ZrSn2N4 (R3m)

This crystal was derived from GeSi2N4 (R3m; itself made from Si3N4 by substitution) by replacing Ge by Zr, then replacing Si by Sn.

Method
We optimised the atoms and lattice with plane-wave PBEsol in our DFT code, keeping the symmetry. We then ran the hybrid HSE06@PBE (GPAW) on the result.

Computing times, on virtual CPUs of a shared Intel Xeon (Granite Rapids) server
Method | k-points | One run
PBEsol (our DFT code) | 6×6×6 | 98 s on 1 CPU
HSE06@PBE (GPAW) | 3×3×3 | not given
One run is the wall time to compute the 14-atom cell from scratch, at fixed geometry with those k-points, plus any analysis of its bands, orbitals and charges, which differs between methods.

Structure
The crystal is trigonal (R3m). Its primitive cell in extended XYZ format, in Å:
14
Lattice="-3.2103 -1.8535 -5.2305 0 3.707 -5.2305 3.2103 -1.8535 -5.2305" pbc="T T T"
N 1.526 -0.881 -4.543
N 1.496 0.864 -7.223
N 0 0 -9.659
N 0 -1.727 -7.223
N 0 0 -2.13
N 0 1.762 -4.543
N -1.496 0.864 -7.223
N -1.526 -0.881 -4.543
Sn 0 1.858 -8.498
Sn -1.609 -0.929 -8.498
Sn 1.609 -0.929 -8.498
Sn 0 0 -11.804
Zr 0 0 -5.842
Zr 0 0 -15.689

Properties
Property | Method and value
Band gap (eV) | PBEsol gives 0.99, HSE06@PBE gives 1.99
Formation energy (eV/atom) | PBEsol gives −0.420
Volume per atom (Å³) | PBEsol gives 13.34
Bulk modulus (GPa) | PBEsol gives 186
Harmonic-mean electron mass (m_e) | PBEsol gives 0.171
Harmonic-mean hole mass (m_e) | PBEsol gives 1.23
Shear modulus (GPa) | PBEsol gives 82
Debye temperature from elasticity (K) | PBEsol gives 487
Highest TO phonon at Γ (cm⁻¹) | PBEsol gives 766

In PBEsol the gap is direct; the valence edge is mainly N p; the conduction edge is mainly N s and Sn s. In VASP, PBEsol gives a formation energy of −0.462 eV/atom.

Stability
At 0 K, PBEsol finds no imaginary vibration at the zone centre.